Relaxed structures: Ag2PbGeS4

One point defect at a time was put into Ag2PbGeS4: Ag-on-Ge antisite; Ge-on-Pb antisite. The perfect cell has 32 atoms. Its lattice was held, and the atoms relaxed.

Ag2PbGeS4 (Ama2), relaxed in r2SCAN (our DFT code):
{"group": "Ama2", "cell": {"a": 10.182, "b": 10.393, "c": 6.895}, "sites": [["Ag", "8c", 0.0991, 0.3831, 0.4991], ["Ge", "4b", 0.25, 0.2016, 0.0533], ["Pb", "4a", 0, 0, 0.5149], ["S", "4b", 0.25, 0.0403, 0.8422], ["S", "4b", 0.25, 0.3828, 0.8844], ["S", "8c", 0.0692, 0.1978, 0.2363]]}

Ag2PbGeS4 (Ama2), relaxed in PBEsol (our DFT code):
{"group": "Ama2", "cell": {"a": 10.058, "b": 10.249, "c": 6.736}, "sites": [["Ag", "8c", 0.0993, 0.3863, 0.5007], ["Ge", "4b", 0.25, 0.2052, 0.0511], ["Pb", "4a", 0, 0, 0.5275], ["S", "4b", 0.25, 0.0404, 0.8347], ["S", "4b", 0.25, 0.3889, 0.8754], ["S", "8c", 0.0664, 0.2011, 0.2377]]}

Ag2PbGeS4 (Ama2), relaxed in LDA (CP2K):
{"group": "Ama2", "cell": {"a": 9.975, "b": 10.182, "c": 6.579}, "sites": [["Ag", "8c", 0.1005, 0.3885, 0.5023], ["Ge", "4b", 0.25, 0.2065, 0.0497], ["Pb", "4a", 0, 0, 0.5298], ["S", "4b", 0.25, 0.0444, 0.8283], ["S", "4b", 0.25, 0.3908, 0.8735], ["S", "8c", 0.0675, 0.2028, 0.2398]]}

A neutral Ag-on-Ge antisite in Ag2PbGeS4 (Ama2), 32-atom cell, relaxed in r2SCAN (our DFT code):
32
Lattice="0 0 -6.8952 -10.1819 0 0 0 10.3934 0" pbc="T T T"
Ag -4.09 9.218 -6.869
Ag -1.001 9.218 -6.869
S -2.545 4.079 -6.136
S -7.636 6.481 -5.872
S -2.545 0.461 -5.84
S -7.636 10.059 -5.799
S -9.587 2.932 -5.249
S -5.686 2.932 -5.249
S -4.398 7.291 -4.993
S -0.693 7.291 -4.993
Ag -7.636 3.321 -3.8
Ag -4.073 4.005 -3.707
Ag -1.018 4.005 -3.707
Ge -2.545 7.337 -3.748
Pb -10.019 10.348 -3.488
Pb -5.253 10.348 -3.488
Ag -9.198 6.256 -3.432
Ag -6.075 6.256 -3.432
S -2.545 9.218 -2.583
S -7.636 1.086 -2.389
S -2.545 5.54 -2.426
S -7.636 4.948 -2.022
S -4.361 2.2 -1.693
S -0.73 2.2 -1.693
S -9.489 8.279 -1.53
S -5.784 8.279 -1.53
Ge -2.545 2.167 -0.375
Ge -7.636 8.284 -0.285
Ag -9.115 1.254 -0.223
Ag -6.157 1.254 -0.223
Pb -10.039 5.072 -0.105
Pb -5.234 5.072 -0.105

A neutral Ag-on-Ge antisite in Ag2PbGeS4 (Ama2), 32-atom cell, relaxed in PBEsol (our DFT code):
32
Lattice="0 0 -6.7355 -10.0578 0 0 0 10.2489 0" pbc="T T T"
Ag -4.036 9.119 -6.733
Ag -0.992 9.119 -6.733
S -2.514 4.11 -5.928
S -7.543 6.311 -5.675
S -2.514 0.449 -5.648
S -7.543 9.898 -5.627
S -9.54 2.782 -5.084
S -5.546 2.782 -5.084
S -4.365 7.214 -4.894
S -0.664 7.214 -4.894
Ag -7.543 3.233 -3.754
Ag -4.005 3.979 -3.604
Ag -1.024 3.979 -3.604
Ge -2.514 7.277 -3.639
Pb -9.918 0.006 -3.527
Pb -5.168 0.006 -3.527
Ag -9.091 6.188 -3.347
Ag -5.996 6.188 -3.347
S -2.514 9.17 -2.478
S -7.543 1.055 -2.346
S -2.514 5.481 -2.295
S -7.543 4.865 -1.993
S -4.34 2.231 -1.648
S -0.689 2.231 -1.648
S -9.402 8.145 -1.521
S -5.685 8.145 -1.521
Ge -2.514 2.183 -0.33
Ge -7.543 8.11 -0.278
Ag -9.012 1.17 -0.235
Ag -6.074 1.17 -0.235
Pb -9.91 4.964 -0.136
Pb -5.177 4.964 -0.136

A neutral Ag-on-Ge antisite in Ag2PbGeS4 (Ama2), 32-atom cell, relaxed in LDA (CP2K):
32
Lattice="0 0 -6.5786 -9.9752 0 0 0 10.1821 0" pbc="T T T"
S -2.494 4.098 -5.777
S -2.494 0.482 -5.468
S -7.481 6.229 -5.543
S -7.481 9.787 -5.466
S -9.477 2.792 -4.985
S -5.486 2.792 -4.985
S -4.31 7.198 -4.795
S -0.678 7.198 -4.795
Ag -7.481 3.205 -3.697
Ag -3.967 3.988 -3.485
Ag -1.02 3.988 -3.485
Ge -2.494 7.263 -3.535
Pb -9.819 10.158 -3.457
Pb -5.144 10.158 -3.457
Ag -9.006 6.144 -3.288
Ag -5.957 6.144 -3.288
S -2.494 9.144 -2.391
S -7.481 1.046 -2.321
S -2.494 5.512 -2.188
S -7.481 4.798 -1.921
S -4.289 2.213 -1.622
S -0.699 2.213 -1.622
S -9.315 8.064 -1.504
S -5.647 8.064 -1.504
Ge -2.494 2.175 -0.308
Ge -7.481 8.032 -0.265
Ag -8.954 1.118 -0.222
Ag -6.009 1.118 -0.222
Pb -9.847 4.909 -0.161
Pb -5.116 4.909 -0.161
Ag -3.997 9.079 -0.006
Ag -0.991 9.079 -0.006

A neutral Ge-on-Pb antisite in Ag2PbGeS4 (Ama2), 32-atom cell, relaxed in r2SCAN (our DFT code):
32
Lattice="0 0 -6.8952 -10.1819 0 0 0 10.3934 0" pbc="T T T"
Pb 0 5.197 -6.864
Ag -9.334 1.202 -6.374
Ag -0.848 9.191 -6.374
S -2.572 3.881 -6.184
S -7.61 6.513 -6.184
S -2.708 0.33 -5.834
S -7.474 10.064 -5.834
S -5.912 3.136 -5.227
S -4.269 7.257 -5.227
S -9.588 3.274 -4.927
S -0.594 7.12 -4.927
Ge -7.643 3.167 -3.829
Ag -3.731 3.633 -3.83
Ag -6.451 6.761 -3.83
Ge -2.539 7.227 -3.829
Pb -5.091 0 -3.708
Ag -0.929 3.926 -3.059
Ag -9.253 6.467 -3.059
Ge 0 0 -3.046
S -7.687 1.238 -2.7
S -2.495 9.155 -2.7
S -7.526 4.833 -2.375
S -2.656 5.561 -2.375
S -4.318 2.062 -1.822
S -5.864 8.331 -1.822
S -0.608 1.836 -1.483
S -9.574 8.558 -1.483
Ag -6.507 1.629 -0.389
Ge -2.61 1.954 -0.409
Ge -7.572 8.439 -0.409
Ag -3.675 8.764 -0.389
Pb -5.091 5.197 -0.246

A neutral Ge-on-Pb antisite in Ag2PbGeS4 (Ama2), 32-atom cell, relaxed in PBEsol (our DFT code):
32
Lattice="0 0 -6.7355 -10.0578 0 0 0 10.2489 0" pbc="T T T"
Ag -9.254 1.187 -6.197
Ag -0.803 9.062 -6.197
S -2.537 3.864 -6.008
S -7.521 6.385 -6.008
S -2.637 0.316 -5.643
S -7.421 9.933 -5.643
S -5.801 3.073 -5.127
S -4.257 7.176 -5.127
S -9.505 3.241 -4.827
S -0.553 7.008 -4.827
Pb -5.029 0 -3.698
Ge -7.549 3.115 -3.747
Ag -3.679 3.579 -3.725
Ag -6.379 6.67 -3.725
Ge -2.509 7.134 -3.747
Ge 0 0 -3.08
Ag -0.902 3.877 -2.956
Ag -9.156 6.372 -2.956
S -7.607 1.181 -2.617
S -2.451 9.068 -2.617
S -7.428 4.785 -2.282
S -2.63 5.464 -2.282
S -4.314 2.04 -1.786
S -5.743 8.209 -1.786
S -0.569 1.813 -1.469
S -9.489 8.436 -1.469
Ag -6.452 1.575 -0.365
Ge -2.574 1.937 -0.403
Ge -7.483 8.312 -0.403
Ag -3.605 8.674 -0.365
Pb -5.029 5.124 -0.31
Pb 0 5.124 -0.062

A neutral Ge-on-Pb antisite in Ag2PbGeS4 (Ama2), 32-atom cell, relaxed in LDA (CP2K):
32
Lattice="0 0 -6.5786 -9.9752 0 0 0 10.1821 0" pbc="T T T"
Ag -9.208 1.17 -6.018
Ag -0.768 9.012 -6.018
S -2.51 3.835 -5.885
S -7.465 6.347 -5.885
S -2.594 0.341 -5.469
S -7.382 9.841 -5.469
S -5.742 3.063 -5.027
S -4.233 7.119 -5.027
S -9.415 3.244 -4.724
S -0.56 6.938 -4.724
Ge -7.471 3.118 -3.669
Ge -2.504 7.064 -3.669
Pb -4.988 0 -3.619
Ag -3.591 3.505 -3.631
Ag -6.384 6.677 -3.631
Ge 0 0 -3.082
Ag -0.873 3.87 -2.851
Ag -9.102 6.312 -2.851
S -7.541 1.183 -2.58
S -2.434 8.999 -2.58
S -7.352 4.744 -2.205
S -2.623 5.438 -2.205
S -4.292 2.002 -1.742
S -5.683 8.18 -1.742
S -0.568 1.785 -1.458
S -9.407 8.397 -1.458
Ge -2.551 1.909 -0.402
Ge -7.424 8.273 -0.402
Ag -6.476 1.579 -0.341
Pb -4.988 5.091 -0.309
Ag -3.499 8.603 -0.341
Pb 0 5.091 -0.074
